Relaxed structures: MgZnO2

The Mg and Zn atoms of MgZnO2 were arranged in different patterns on the sites that they share. All patterns used one cell of 16 atoms with 8 of these sites, and the atoms and the lattice relaxed.

MgZnO2 (Ima2), relaxed in PBEsol (Quantum ESPRESSO):
{"group": "Ima2", "cell": {"a": 6.44, "b": 6.42, "c": 9.149}, "sites": [["Mg", "4a", 0, 0, 0.0028], ["Mg", "4b", 0.25, 0.2481, 0.2516], ["O", "4b", 0.25, 0.0009, 0.6269], ["O", "4b", 0.25, 0.0017, 0.1254], ["O", "8c", 0.0012, 0.2483, 0.8763], ["Zn", "4a", 0, 0, 0.5004], ["Zn", "4b", 0.25, 0.7475, 0.7515]]}

MgZnO2 (F-43m), relaxed in PBEsol (Quantum ESPRESSO):
{"group": "F-43m", "cell": {"a": 9.112}, "sites": [["Mg", "16e", 0.1239, 0.1239, 0.6239], ["O", "4a", 0, 0, 0], ["O", "4b", 0, 0, 0.5], ["O", "24g", 0.0017, 0.25, 0.75], ["Zn", "16e", 0.1261, 0.1261, 0.1261]]}
